Relaxed structures: Sr3Cu2Sn7

One point defect at a time was put into Sr3Cu2Sn7: Cu vacancy; Sr vacancy (next to 4 Cu and 10 Sn); Sn vacancy (site 3 of 4). The perfect cell has 24 atoms. Its lattice was held, and the atoms relaxed.

Sr3Cu2Sn7 (P2/m), relaxed in r2SCAN:
{"group": "P2/m", "cell": {"a": 4.655, "b": 4.775, "c": 14.53, "beta": 99.22}, "sites": [["Cu", "2m", 0.1308, 0, 0.2619], ["Sn", "1e", 0.5, 0.5, 0], ["Sn", "2m", 0.2208, 0, 0.4413], ["Sn", "2m", 0.4124, 0, 0.8249], ["Sn", "2n", 0.0866, 0.5, 0.1742], ["Sr", "1a", 0, 0, 0], ["Sr", "2n", 0.3163, 0.5, 0.6325]]}

Sr3Cu2Sn7 (P2/m), relaxed in PBEsol:
{"group": "P2/m", "cell": {"a": 4.633, "b": 4.706, "c": 14.346, "beta": 99.29}, "sites": [["Cu", "2m", 0.1309, 0, 0.2614], ["Sn", "1e", 0.5, 0.5, 0], ["Sn", "2m", 0.2206, 0, 0.4411], ["Sn", "2m", 0.4128, 0, 0.8258], ["Sn", "2n", 0.087, 0.5, 0.1734], ["Sr", "1a", 0, 0, 0], ["Sr", "2n", 0.3166, 0.5, 0.6331]]}

A neutral Cu vacancy in Sr3Cu2Sn7 (P2/m), 24-atom cell, relaxed in r2SCAN:
23
Lattice="-4.6554 0 4.7755 4.6554 0 4.7755 2.3277 14.3425 0" pbc="T T T"
Sn 2.328 0.286 2.389
Sr 2.329 5.27 2.387
Sr 0.002 9.021 2.384
Sn 2.33 11.813 2.366
Sn 0 2.554 2.469
Sn -2.207 2.579 4.775
Sn 2.202 2.578 4.775
Cu 4.651 3.691 4.775
Sn 0.009 6.158 4.775
Sn 4.652 6.303 4.775
Sn -2.292 7.941 4.775
Sn 2.296 7.969 4.775
Cu -2.337 10.516 4.775
Cu 2.333 10.56 4.775
Sn -0.023 11.798 4.775
Sn 4.675 11.809 4.775
Sr 2.324 14.23 4.775
Sr -2.326 14.34 4.775
Sn 0 2.554 7.082
Sn 2.328 0.286 7.162
Sr 2.329 5.27 7.164
Sr 0.002 9.021 7.167
Sn 2.33 11.813 7.185

A neutral Cu vacancy in Sr3Cu2Sn7 (P2/m), 24-atom cell, relaxed in PBEsol:
23
Lattice="-4.6325 0 4.7057 4.6325 0 4.7057 2.3163 14.1582 0" pbc="T T T"
Sr 0.001 8.919 2.344
Sn 2.317 11.692 2.337
Sn 2.316 0.136 2.35
Sn 0.001 2.536 2.448
Sr 2.318 5.211 2.352
Sr 4.631 0.044 4.706
Sn -2.196 2.558 4.706
Sn 2.191 2.559 4.706
Cu 4.628 3.652 4.706
Sn 0.006 5.991 4.706
Sn 4.629 6.233 4.706
Sn -2.261 7.842 4.706
Sn 2.263 7.863 4.706
Cu -2.319 10.401 4.706
Cu 2.319 10.435 4.706
Sn -0.017 11.689 4.706
Sn 4.649 11.688 4.706
Sr 2.316 14.092 4.706
Sn 0.001 2.536 6.963
Sn 2.316 0.136 7.061
Sr 2.318 5.211 7.059
Sr 0.001 8.919 7.067
Sn 2.317 11.692 7.074

A neutral Sr vacancy (next to 4 Cu and 10 Sn) in Sr3Cu2Sn7 (P2/m), 24-atom cell, relaxed in r2SCAN:
23
Lattice="-4.6554 0 4.7755 4.6554 0 4.7755 2.3277 14.3425 0" pbc="T T T"
Sn 2.296 0.484 2.388
Sn -0.069 2.552 2.388
Sr 2.36 5.181 2.388
Sr -0.189 9.098 2.388
Sn 2.328 11.729 2.388
Sn -0.049 13.765 2.388
Sn 2.509 8.067 4.201
Sn 0.09 6.431 4.715
Sn 4.632 11.709 4.737
Sn -2.326 2.578 4.765
Sn 2.329 2.578 4.786
Cu 0.004 3.849 4.781
Cu 4.659 3.849 4.77
Sn 4.745 6.431 4.836
Cu -2.346 10.541 4.777
Cu 2.309 10.541 4.774
Sn -0.023 11.709 4.814
Sr 2.302 14.31 4.776
Sr 6.957 14.31 4.775
Sn -2.147 8.067 5.35
Sn 0.052 2.537 7.163
Sr 2.332 5.341 7.163
Sn 2.161 11.7 7.163

A neutral Sr vacancy (next to 4 Cu and 10 Sn) in Sr3Cu2Sn7 (P2/m), 24-atom cell, relaxed in PBEsol:
23
Lattice="-4.6325 0 4.7057 4.6325 0 4.7057 2.3163 14.1582 0" pbc="T T T"
Sn 2.285 0.056 2.353
Sn -0.036 2.459 2.353
Sr 2.363 5.101 2.353
Sr -0.233 8.998 2.353
Sn 2.311 11.634 2.353
Sn -0.014 13.915 2.353
Sn 2.506 7.996 4.082
Sn 0.093 6.344 4.627
Sn -2.319 2.48 4.686
Sn 2.313 2.48 4.725
Cu -0.001 3.774 4.712
Cu 4.632 3.774 4.699
Cu -2.348 10.444 4.696
Cu 2.285 10.444 4.715
Sn -0.033 11.63 4.743
Sn 4.599 11.63 4.669
Sr 2.298 14.137 4.715
Sr 6.931 14.137 4.696
Sn 4.725 6.344 4.784
Sn -2.126 7.996 5.33
Sn 0.024 2.45 7.059
Sr 2.316 5.221 7.059
Sn 2.173 11.636 7.059

A neutral Sn vacancy (site 3 of 4) in Sr3Cu2Sn7 (P2/m), 24-atom cell, relaxed in r2SCAN:
23
Lattice="-4.6554 0 4.7755 4.6554 0 4.7755 2.3277 14.3425 0" pbc="T T T"
Sn 0.008 2.534 2.371
Sr 2.329 5.321 2.391
Sr 0.001 9.185 2.395
Sn 2.328 11.779 2.386
Sn 0 13.78 2.388
Sr -4.609 0.051 4.775
Sr -0.044 0.071 4.775
Sn 2.342 2.533 4.775
Sn -2.346 2.618 4.775
Cu 0.019 3.809 4.775
Cu 4.631 3.869 4.775
Sn 0.006 6.386 4.775
Sn 4.647 6.44 4.775
Sn -2.302 8.069 4.775
Sn 2.299 8.091 4.775
Cu -2.393 10.615 4.775
Cu 2.384 10.633 4.775
Sn 4.656 11.88 4.775
Sn 0.008 2.534 7.18
Sr 2.329 5.321 7.16
Sr 0.001 9.185 7.156
Sn 2.328 11.779 7.165
Sn 0 13.78 7.163

A neutral Sn vacancy (site 3 of 4) in Sr3Cu2Sn7 (P2/m), 24-atom cell, relaxed in PBEsol:
23
Lattice="-4.6325 0 4.7057 4.6325 0 4.7057 2.3163 14.1582 0" pbc="T T T"
Sn 0.005 2.445 2.345
Sn 2.316 11.684 2.35
Sr 2.317 5.216 2.355
Sr 0.001 9.071 2.368
Sn 4.631 13.87 2.437
Sn 2.323 2.388 4.706
Sn -2.324 2.508 4.706
Cu 0.029 3.713 4.706
Cu 4.602 3.747 4.706
Sn 0.009 6.278 4.706
Sn 4.624 6.311 4.706
Sn -2.301 7.964 4.706
Sn 2.301 7.99 4.706
Cu -2.328 10.515 4.706
Cu 2.319 10.537 4.706
Sn 4.634 11.727 4.706
Sr -2.216 14.133 4.706
Sr 2.216 14.139 4.706
Sr 0.001 9.071 7.043
Sn 4.631 13.87 6.974
Sn 0.005 2.445 7.066
Sr 2.317 5.216 7.056
Sn 2.316 11.684 7.062
